Relaxed structures: Ba2Au

One point defect at a time was put into Ba2Au: Ba vacancy; Au vacancy. The perfect cell has 24 atoms. Its lattice was held, and the atoms relaxed.

A neutral Ba vacancy in Ba2Au (I4/mcm), 24-atom cell, relaxed in r2SCAN:
{"group": "Imm2", "cell": {"a": 11.272, "b": 15.521, "c": 11.272}, "sites": [["Au", "8e", 0.233, 0.1345, 0.7482], ["Au", "8e", 0.2496, 0.1254, 0.2475], ["Ba", "2a", 0, 0, 0.2382], ["Ba", "2a", 0, 0, 0.7379], ["Ba", "2b", 0, 0.5, 0.7409], ["Ba", "4c", 0.2124, 0.5, 0.016], ["Ba", "4c", 0.2131, 0.5, 0.4694], ["Ba", "4d", 0, 0.258, 0.8055], ["Ba", "4d", 0, 0.2779, 0.2048], ["Ba", "8e", 0.1985, 0.2476, 0.501]]}

A neutral Ba vacancy in Ba2Au (I4/mcm), 24-atom cell, relaxed in PBEsol:
{"group": "Imm2", "cell": {"a": 11.083, "b": 15.01, "c": 11.083}, "sites": [["Au", "8e", 0.2318, 0.1325, 0.7461], ["Au", "8e", 0.2483, 0.126, 0.2488], ["Ba", "2a", 0, 0, 0.2849], ["Ba", "2a", 0, 0, 0.6911], ["Ba", "2b", 0, 0.5, 0.7024], ["Ba", "4c", 0.1923, 0.5, 0.0095], ["Ba", "4c", 0.2268, 0, 0.9825], ["Ba", "4d", 0, 0.2545, 0.8163], ["Ba", "4d", 0, 0.278, 0.2049], ["Ba", "8e", 0.1942, 0.2479, 0.5026]]}

A neutral Au vacancy in Ba2Au (I4/mcm), 24-atom cell, relaxed in r2SCAN:
{"group": "I422", "cell": {"a": 11.272, "c": 15.521}, "sites": [["Au", "2b", 0, 0, 0.5], ["Au", "4c", 0, 0.5, 0], ["Au", "4d", 0, 0.5, 0.25], ["Au", "4e", 0, 0, 0.2438], ["Ba", "16k", 0.0495, 0.2554, 0.872], ["Ba", "16k", 0.0514, 0.2481, 0.3755]]}

A neutral Au vacancy in Ba2Au (I4/mcm), 24-atom cell, relaxed in PBEsol:
{"group": "I422", "cell": {"a": 11.083, "c": 15.01}, "sites": [["Au", "2b", 0, 0, 0.5], ["Au", "4c", 0, 0.5, 0], ["Au", "4d", 0, 0.5, 0.25], ["Au", "4e", 0, 0, 0.2444], ["Ba", "16k", 0.057, 0.2552, 0.8721], ["Ba", "16k", 0.0588, 0.2482, 0.3755]]}
